Relaxed structures: Ta2W2CN3

A uniaxial stress strained Ta2W2CN3 along [100]. Positive strain is tensile. Indices refer to the conventional cell of the ordered crystal (Imm2). The atoms and the rest of the lattice relaxed, so that the only stress is the imposed one.

Ta2W2CN3 (Imm2), -1.2% uniaxial strain along [100], relaxed in r2SCAN (VASP):
{"group": "Imm2", "cell": {"a": 2.897, "b": 11.461, "c": 5.072}, "sites": [["C", "2b", 0, 0.5, 0.3276], ["N", "2a", 0, 0, 0.3321], ["N", "4d", 0, 0.2484, 0.3352], ["Ta", "4d", 0, 0.1246, 0.0004], ["W", "4d", 0, 0.3758, 0.0012]]}

Ta2W2CN3 (Imm2), -1.2% uniaxial strain along [100], relaxed in PBEsol (VASP):
{"group": "Imm2", "cell": {"a": 2.881, "b": 11.409, "c": 5.048}, "sites": [["C", "2b", 0, 0.5, 0.6731], ["N", "2a", 0, 0, 0.6673], ["N", "4d", 0, 0.2486, 0.6651], ["Ta", "4d", 0, 0.1247, 0.9994], ["W", "4d", 0, 0.3755, 0.9987]]}

Ta2W2CN3 (Imm2), +1.2% uniaxial strain along [100], relaxed in r2SCAN (VASP):
{"group": "Imm2", "cell": {"a": 2.968, "b": 11.419, "c": 5.042}, "sites": [["C", "2b", 0, 0.5, 0.3292], ["N", "2a", 0, 0, 0.3323], ["N", "4d", 0, 0.2487, 0.3355], ["Ta", "4d", 0, 0.1246, 0.9996], ["W", "4d", 0, 0.3758, 0.0008]]}

Ta2W2CN3 (Imm2), +1.2% uniaxial strain along [100], relaxed in PBEsol (VASP):
{"group": "Imm2", "cell": {"a": 2.951, "b": 11.362, "c": 5.019}, "sites": [["C", "2b", 0, 0.5, 0.3285], ["N", "2a", 0, 0, 0.3331], ["N", "4d", 0, 0.2488, 0.3354], ["Ta", "4d", 0, 0.1248, 0.9998], ["W", "4d", 0, 0.3755, 0.0007]]}

Ta2W2CN3 (Imm2), +2.4% uniaxial strain along [100], relaxed in r2SCAN (VASP):
{"group": "Imm2", "cell": {"a": 3.003, "b": 11.401, "c": 5.028}, "sites": [["C", "2b", 0, 0.5, 0.3299], ["N", "2a", 0, 0, 0.3324], ["N", "4d", 0, 0.2488, 0.3356], ["Ta", "4d", 0, 0.1247, 0.9993], ["W", "4d", 0, 0.3758, 0.0006]]}

Ta2W2CN3 (Imm2), +2.4% uniaxial strain along [100], relaxed in PBEsol (VASP):
{"group": "Imm2", "cell": {"a": 2.986, "b": 11.341, "c": 5.004}, "sites": [["C", "2b", 0, 0.5, 0.3292], ["N", "2a", 0, 0, 0.3332], ["N", "4d", 0, 0.2488, 0.3357], ["Ta", "4d", 0, 0.1248, 0.9994], ["W", "4d", 0, 0.3755, 0.0004]]}

Ta2W2CN3 (Imm2), +2.4% uniaxial strain along [100], other dimensions held, relaxed in r2SCAN (VASP):
{"group": "Imm2", "cell": {"a": 3.003, "b": 11.439, "c": 5.057}, "sites": [["C", "2b", 0, 0.5, 0.3296], ["N", "2a", 0, 0, 0.3322], ["N", "4d", 0, 0.2487, 0.3355], ["Ta", "4d", 0, 0.1246, 0.9995], ["W", "4d", 0, 0.3758, 0.0008]]}

Ta2W2CN3 (Imm2), +2.4% uniaxial strain along [100], other dimensions held, relaxed in PBEsol (VASP):
{"group": "Imm2", "cell": {"a": 2.986, "b": 11.384, "c": 5.033}, "sites": [["C", "2b", 0, 0.5, 0.6711], ["N", "2a", 0, 0, 0.667], ["N", "4d", 0, 0.2488, 0.6645], ["Ta", "4d", 0, 0.1248, 0.0004], ["W", "4d", 0, 0.3756, 0.9994]]}
